Tetragonal LaSi2TaO8 from first principles

LaSi2TaO8 was derived from LuSi2TaO8 (I-4; itself made from ZrGeO4 by substitution) by replacing Lu by La.

Structure relaxed by PBE in the program VASP. Also run on that structure: the hybrid HSE06@PBE (GPAW) and LAK (VASP). Relaxed separately: the machine-learned potential MACE-MPA-0.

Computing times, on virtual CPUs of a shared server
Method | k-points | One run
PBE (VASP) | 6×6×6 | not given
LAK (VASP) | 6×6×6 | not given
HSE06@PBE (GPAW) | 3×3×3 | 8.9 min on 2 CPUs
MACE-MPA-0 | n/a | under 1 s on 1 CPU
One run is the wall time to compute the 12-atom cell from scratch, at fixed geometry with those k-points, plus any analysis of its bands, orbitals and charges, which differs between methods.

data_LaSi2TaO8
_symmetry_space_group_name_H-M 'I-4'
_symmetry_Int_Tables_number 82
_cell_length_a 4.833
_cell_length_b 4.833
_cell_length_c 11.187
_cell_angle_alpha 90
_cell_angle_beta 90
_cell_angle_gamma 90
loop_
_atom_site_label
_atom_site_fract_x
_atom_site_fract_y
_atom_site_fract_z
O1 0.2352 0.1741 0.3105
O2 0.1273 0.2532 0.0843
Si1 0.5 0 0.25
Si2 0 0 0
La1 0 0 0.5
Ta1 0 0.5 0.25

La has 8 O at 2.36 to 2.55 Å; Ta has 8 O at 2.06 to 2.29 Å; Si has 4 O at 1.66 to 1.67 Å.

Property | Method and value
Band gap (eV) | PBE gives 3.08, HSE06@PBE gives 4.94, LAK gives 3.64
Formation energy (eV/atom) | PBE gives −2.824, MACE-MPA-0 gives −2.998
Volume per atom (Å³) | PBE gives 10.89, MACE-MPA-0 gives 10.96
Bulk modulus (GPa) | MACE-MPA-0 gives 179
Harmonic-mean hole mass (m_e) | PBE gives 1.27, LAK gives 1.27

In PBE the gap is indirect; the valence edge is mainly O p; the conduction edge is mainly Ta d.

At 0 K, MACE-MPA-0 finds no imaginary vibration in a supercell of 48 atoms.